Relaxed structures: Al2NP

In Al2NP, one P atom in 9 was replaced by C, Si or Se. All runs used one cell of 36 atoms, in which the atoms and the lattice relaxed.

C substituting for P in Al2NP (P3m1), 1 in 9, relaxed in PBEsol (VASP):
{"group": "R3m", "cell": {"a": 10.226, "c": 17.19}, "sites": [["Al", "3a", 0, 0, 0.1001], ["Al", "3a", 0, 0, 0.459], ["Al", "3a", 0, 0, 0.7933], ["Al", "9b", 0.1962, 0.0981, 0.9352], ["Al", "9b", 0.2182, 0.1091, 0.2565], ["Al", "9b", 0.2221, 0.4442, 0.2612], ["Al", "18c", 0.0033, 0.3346, 0.4587], ["C", "3a", 0, 0, 0.9829], ["N", "9b", 0.2191, 0.1096, 0.8225], ["N", "9b", 0.2208, 0.1104, 0.4853], ["N", "9b", 0.2217, 0.1108, 0.147], ["P", "3a", 0, 0, 0.3229], ["P", "3a", 0, 0, 0.6573], ["P", "18c", 0.0011, 0.336, 0.6548]]}

Si substituting for P in Al2NP (P3m1), 1 in 9, spin-polarized, relaxed in PBEsol (VASP):
{"group": "R3m", "cell": {"a": 10.286, "c": 17.607}, "sites": [["Al", "3a", 0, 0, 0.1302], ["Al", "3a", 0, 0, 0.4575], ["Al", "3a", 0, 0, 0.7894], ["Al", "9b", 0.2203, 0.1101, 0.9224], ["Al", "9b", 0.2211, 0.4422, 0.9289], ["Al", "9b", 0.222, 0.444, 0.2599], ["Al", "18c", 0.0014, 0.3344, 0.7904], ["N", "9b", 0.2208, 0.4416, 0.8213], ["N", "9b", 0.2213, 0.4426, 0.4819], ["N", "9b", 0.2217, 0.4433, 0.1518], ["P", "3a", 0, 0, 0.3219], ["P", "3a", 0, 0, 0.6539], ["P", "18c", 0.004, 0.3349, 0.6552], ["Si", "3a", 0, 0, 0.9943]]}

Se substituting for P in Al2NP (P3m1), 1 in 9, relaxed in PBEsol (VASP):
{"group": "R3m", "cell": {"a": 10.412, "c": 17.405}, "sites": [["Al", "3a", 0, 0, 0.1239], ["Al", "3a", 0, 0, 0.4561], ["Al", "3a", 0, 0, 0.8006], ["Al", "9b", 0.2171, 0.4343, 0.259], ["Al", "9b", 0.2217, 0.4433, 0.5943], ["Al", "9b", 0.2222, 0.1111, 0.2603], ["Al", "18c", 0.0005, 0.3344, 0.4578], ["N", "9b", 0.2211, 0.1106, 0.8183], ["N", "9b", 0.2215, 0.1107, 0.4846], ["N", "9b", 0.2221, 0.4441, 0.8178], ["P", "3a", 0, 0, 0.32], ["P", "3a", 0, 0, 0.9863], ["P", "18c", 0.0001, 0.3328, 0.9879], ["Se", "3a", 0, 0, 0.6561]]}
